Relaxed structures: Ge3Si

In Ge3Si, every Ge atom was replaced by C, Sn or Pb. Each began in the structure of Ge3Si, and the atoms and the lattice relaxed within its symmetry.

Ge3Si (P3m1), relaxed in PBEsol (Quantum ESPRESSO):
{"group": "P3m1", "cell": {"a": 3.954, "c": 12.966}, "sites": [["Ge", "1a", 0, 0, 0.0924], ["Ge", "1a", 0, 0, 0.5917], ["Ge", "1a", 0, 0, 0.9035], ["Ge", "1b", "1/3", "2/3", 0.157], ["Ge", "1b", "1/3", "2/3", 0.3475], ["Ge", "1c", "2/3", "1/3", 0.6571], ["Si", "1a", 0, 0, 0.4075], ["Si", "1c", "2/3", "1/3", 0.8433]]}

C3Si (P3m1), relaxed in PBEsol (Quantum ESPRESSO):
{"group": "P3m1", "cell": {"a": 2.815, "c": 9.389}, "sites": [["C", "1a", 0, 0, 0.0963], ["C", "1a", 0, 0, 0.5982], ["C", "1a", 0, 0, 0.9333], ["C", "1b", "1/3", "2/3", 0.1531], ["C", "1b", "1/3", "2/3", 0.3178], ["C", "1c", "2/3", "1/3", 0.6507], ["Si", "1a", 0, 0, 0.3956], ["Si", "1c", "2/3", "1/3", 0.855]]}

Sn3Si (P3m1), relaxed in PBEsol (Quantum ESPRESSO):
{"group": "P3m1", "cell": {"a": 4.413, "c": 14.544}, "sites": [["Si", "1a", 0, 0, 0.41], ["Si", "1c", "2/3", "1/3", 0.8406], ["Sn", "1a", 0, 0, 0.0883], ["Sn", "1a", 0, 0, 0.5876], ["Sn", "1a", 0, 0, 0.8946], ["Sn", "1b", "1/3", "2/3", 0.1614], ["Sn", "1b", "1/3", "2/3", 0.3563], ["Sn", "1c", "2/3", "1/3", 0.6612]]}
